Crystal record: CsBiF4 (C2)

CsBiF4 was modelled from CsAsF4 (C2) by replacing As by Bi.

We optimised the atoms and lattice with plane-wave r2SCAN in VASP, keeping the symmetry. For comparison we relaxed it with the hybrid HSE06 (VASP), PBEsol (GPAW) and the machine-learned potential PET-MAD-S 1.6.

Computing times, on virtual CPUs of a shared Intel Xeon server
Method | k-points | One run
r2SCAN (VASP) | 6×6×4 | not given
r2SCAN (GPAW) | 6×6×4 | 3.3 min on 2 CPUs
PBEsol (GPAW) | 6×6×4 | 1.9 min on 2 CPUs
SCAN (VASP) | 6×6×4 | not given
SCAN+rVV10 (VASP) | 6×6×4 | not given
HSE06 (VASP) | 4×4×3 | not given
DD-r2SCANH (VASP) | 4×4×3 | not given
PET-MAD-S 1.6 | n/a | under 1 s on 1 CPU
One run is the wall time to compute the 6-atom cell from scratch, at fixed geometry with those k-points, plus any analysis of its bands, orbitals and charges, which differs between methods. One run of DD-r2SCANH (VASP) leaves out the run for its permittivity. Semilocal runs correct the energies, forces and stresses of HSE06 (VASP) for a coarse k-mesh, and a single run's time leaves them out.

The cell's proportions changed by 38% as it relaxed. Spin-orbit coupling is left out of the properties listed below, though the crystal holds Bi. The HSE06 k-mesh is coarse, which can put its gap about 0.05 eV off.

{"space_group": "C2 (No. 5)", "abc_angstrom": [7.341, 4.347, 7.981], "angles": [90, 106.24, 90], "sites": [["F", "4c", 0.0996, 0.4488, 0.7907], ["F", "4c", 0.3457, 0.3468, 0.5471], ["Bi", "2b", 0, 0.4242, 0.5], ["Cs", "2a", 0, 0.9435, 0]]}

Cs has 8 F at 2.94 to 3.50 Å; Bi has 8 F at 2.23 to 2.82 Å.

Band gap (eV): r2SCAN gives 5.33, HSE06 gives 6.28, PBEsol gives 4.70
Formation energy (eV/atom): r2SCAN gives −2.748, HSE06 gives −2.622, PBEsol gives −2.553, PET-MAD-S 1.6 gives −2.756
Volume per atom (Å³): r2SCAN gives 20.37, HSE06 gives 21.88, PBEsol gives 20.18, PET-MAD-S 1.6 gives 20.32
Harmonic-mean electron mass (m_e): HSE06 gives 1.249
Harmonic-mean hole mass (m_e): HSE06 gives 3.12

In r2SCAN the gap is direct; the valence edge is mainly F p and Bi s; the conduction edge is mainly Bi p and F p. The hybrid DD-r2SCANH in the program VASP disagrees on the band gap, giving 8.31 eV.

At 0 K, PET-MAD-S 1.6 finds almost no stiffness against one strain. Local-orbital LDA in the program SIESTA relaxes the crystal into a higher symmetry, or very nearly so.